Relaxed structures: Rh3Sn

One point defect at a time was put into Rh3Sn: Sn-on-Rh antisite; Rh-on-Sn antisite. The perfect cell has 24 atoms. Its lattice was held, and the atoms relaxed.

Rh3Sn (P63/mmc), relaxed in r2SCAN:
{"group": "P6_3/mmc", "cell": {"a": 5.593, "c": 4.464}, "sites": [["Rh", "6h", 0.1628, 0.3257, 0.75], ["Sn", "2c", "1/3", "2/3", 0.25]]}

Rh3Sn (P63/mmc), relaxed in PBEsol:
{"group": "P6_3/mmc", "cell": {"a": 5.567, "c": 4.441}, "sites": [["Rh", "6h", 0.1628, 0.3256, 0.25], ["Sn", "2d", "1/3", "2/3", 0.75]]}

A neutral Sn-on-Rh antisite in Rh3Sn (P63/mmc), 24-atom cell, relaxed in r2SCAN:
24
Lattice="5.593 0 4.4635 -2.7965 4.8437 4.4635 -2.7965 -4.8437 4.4635" pbc="T T T"
Rh 0.033 -1.521 3.339
Rh 1.398 0.909 3.335
Rh -1.346 0.809 3.356
Sn 0.003 -3.3 5.486
Rh -2.796 -3.323 5.579
Rh -1.388 -0.86 5.592
Rh 1.404 -0.843 5.575
Rh 4.22 -0.809 5.563
Rh 0.005 1.512 5.592
Sn -2.796 1.611 5.579
Rh -1.423 4.035 5.596
Sn 2.794 1.543 5.672
Rh 1.398 -3.934 7.824
Sn -2.944 -1.627 7.828
Sn 2.944 -1.627 7.795
Sn 0 -1.413 7.811
Rh -4.247 0.809 7.803
Rh -1.414 0.831 7.789
Rh 1.414 0.831 7.834
Sn 0 3.235 7.811
Rh 2.763 3.322 7.82
Rh 1.388 -0.86 10.03
Rh -1.404 -0.843 10.047
Rh -0.005 1.512 10.03

A neutral Sn-on-Rh antisite in Rh3Sn (P63/mmc), 24-atom cell, relaxed in PBEsol:
24
Lattice="5.5668 0 4.441 -2.7834 4.821 4.441 -2.7834 -4.821 4.441" pbc="T T T"
Rh 0.032 -1.515 3.322
Rh -1.338 0.802 3.34
Rh 1.391 0.893 3.321
Sn 0.001 -3.282 5.46
Rh 1.397 -0.836 5.546
Rh 4.201 -0.803 5.536
Rh -2.783 -3.303 5.551
Rh -1.382 -0.849 5.561
Rh 0.007 1.505 5.566
Sn 2.783 1.539 5.643
Sn -2.783 1.606 5.551
Rh -1.418 4.018 5.566
Rh -1.407 0.828 7.749
Rh 1.392 -3.928 7.782
Sn -2.926 -1.62 7.789
Sn 2.926 -1.62 7.755
Sn 0 -1.411 7.772
Rh -4.228 0.802 7.763
Rh 1.407 0.828 7.794
Sn 0 3.22 7.772
Rh 2.751 3.306 7.781
Rh -1.397 -0.836 9.997
Rh 1.382 -0.849 9.983
Rh -0.006 1.505 9.978

A neutral Rh-on-Sn antisite in Rh3Sn (P63/mmc), 24-atom cell, relaxed in r2SCAN:
{"group": "R32", "cell": {"a": 9.687, "c": 13.391}, "sites": [["Rh", "3b", 0, 0, 0.5], ["Rh", "9d", 0, 0.8262, 0], ["Rh", "9e", 0, 0.5034, 0.5], ["Rh", "18f", 0.0018, 0.8354, 0.3332], ["Rh", "18f", 0.0075, 0.5091, 0.1668], ["Sn", "6c", 0, 0, 0.1634], ["Sn", "9d", 0, 0.3336, 0]]}

A neutral Rh-on-Sn antisite in Rh3Sn (P63/mmc), 24-atom cell, relaxed in PBEsol:
{"group": "R32", "cell": {"a": 9.642, "c": 13.323}, "sites": [["Rh", "3b", 0, 0, 0.5], ["Rh", "9d", 0, 0.826, 0], ["Rh", "9e", 0, 0.5035, 0.5], ["Rh", "18f", 0.0019, 0.8353, 0.3336], ["Rh", "18f", 0.0077, 0.5091, 0.1668], ["Sn", "6c", 0, 0, 0.1634], ["Sn", "9d", 0, 0.3333, 0]]}
